Relaxed structures: MoSi2

One point defect at a time was put into MoSi2: Mo-on-Si antisite; Li interstitial. The perfect cell has 27 atoms. Its lattice was held, and the atoms relaxed.

A neutral Mo-on-Si antisite in MoSi2 (P6222), 27-atom cell, relaxed in PBEsol (GPAW):
27
Lattice="-6.8697 3.9662 0 6.8697 3.9662 0 -4.5798 0 -6.574" pbc="T T T"
Si -5.73 3.279 -5.486
Si -1.176 3.342 -5.496
Si -7.977 4.597 -5.472
Si -3.414 4.637 -5.465
Si 1.155 4.594 -5.474
Mo -5.72 5.926 -5.472
Mo -1.155 5.966 -5.479
Si -3.475 7.292 -5.499
Mo -3.421 2.01 -5.41
Mo -1.158 2.01 -3.356
Si -7.975 3.326 -3.266
Si -3.404 3.342 -3.27
Si 1.15 3.279 -3.279
Si -5.735 4.594 -3.292
Si -1.166 4.637 -3.3
Si 3.397 4.597 -3.293
Mo 1.141 5.926 -3.293
Mo -3.425 5.966 -3.287
Mo 0 1.335 -1.096
Si -2.267 2.651 -1.106
Si 2.267 2.651 -1.085
Mo -4.55 3.94 -1.089
Mo 4.55 3.94 -1.102
Mo 0 4.014 -1.096
Si -2.292 5.255 -1.098
Si 2.292 5.255 -1.093
Si 0 6.657 -1.096

A neutral Li interstitial in MoSi2 (P6222), 27-atom cell, relaxed in PBEsol (GPAW):
28
Lattice="-6.8697 3.9662 0 6.8697 3.9662 0 -4.5798 0 -6.574" pbc="T T T"
Si 1.355 4.752 -5.681
Si -1.363 3.298 -5.626
Mo -3.44 2.027 -5.491
Si -5.748 3.371 -5.494
Si -3.453 4.688 -5.483
Mo -5.7 6.004 -5.455
Mo -1.164 5.998 -5.465
Si -3.43 7.308 -5.477
Si -8.007 4.629 -5.447
Li 0 4.04 -4.383
Si -3.416 0.722 -3.282
Mo -5.705 2.031 -3.3
Mo -1.169 2.038 -3.31
Si -3.44 3.342 -3.289
Si -7.991 3.371 -3.271
Si -5.733 4.629 -3.318
Mo -3.429 5.993 -3.274
Si 1.363 3.298 -3.139
Si -1.355 4.752 -3.084
Si 0.04 1.377 -1.203
Si 2.29 2.637 -1.096
Si -2.298 2.701 -1.095
Mo -4.58 4.006 -1.096
Mo 0.002 4.012 -1.114
Mo 4.578 4.012 -1.077
Si 2.29 5.311 -1.096
Si 0.008 6.667 -1.096
Si -2.329 5.343 -0.988
